Relaxed structures: Ti2N

Films of Ti2N with (001) faces were cut to different thicknesses. Each has the bulk's composition, and bare surfaces. The in-plane lattice was held at the bulk's, and all atoms relaxed.

The (001) surface of Ti2N (P42/mnm), 4.5 Å film, relaxed in r2SCAN (VASP):
9
Lattice="4.9434 0 0 0 4.9434 0 0 0 16.0034" pbc="T T F"
N 0 0 6.455
Ti 1.338 1.338 6.645
Ti 3.606 3.606 6.645
Ti 3.938 1.005 8.002
N 2.472 2.472 8.002
Ti 1.005 3.938 8.002
Ti 1.338 1.338 9.359
Ti 3.606 3.606 9.359
N 0 0 9.549

The (001) surface of Ti2N (P42/mnm), 6.0 Å film, relaxed in r2SCAN (VASP):
12
Lattice="4.9434 0 0 0 4.9434 0 0 0 17.5051" pbc="T T F"
N 0 0 6.515
Ti 1.331 1.331 6.599
Ti 3.612 3.612 6.599
N 2.472 2.472 7.851
Ti 3.932 1.012 8.048
Ti 1.012 3.932 8.048
Ti 1.46 1.46 9.457
Ti 3.483 3.483 9.457
N 0 0 9.654
Ti 3.803 1.14 10.906
Ti 1.14 3.803 10.906
N 2.472 2.472 10.99

The (001) surface of Ti2N (P42/mnm), 7.5 Å film, relaxed in r2SCAN (VASP):
15
Lattice="4.9434 0 0 0 4.9434 0 0 0 19.0068" pbc="T T F"
N 0 0 6.506
Ti 1.349 1.349 6.595
Ti 3.594 3.594 6.595
N 2.472 2.472 7.892
Ti 3.932 1.012 8.007
Ti 1.012 3.932 8.007
N 0 0 9.503
Ti 1.462 1.462 9.503
Ti 3.481 3.481 9.503
Ti 3.932 1.012 11
Ti 1.012 3.932 11
N 2.472 2.472 11.115
Ti 1.349 1.349 12.412
Ti 3.594 3.594 12.412
N 0 0 12.501
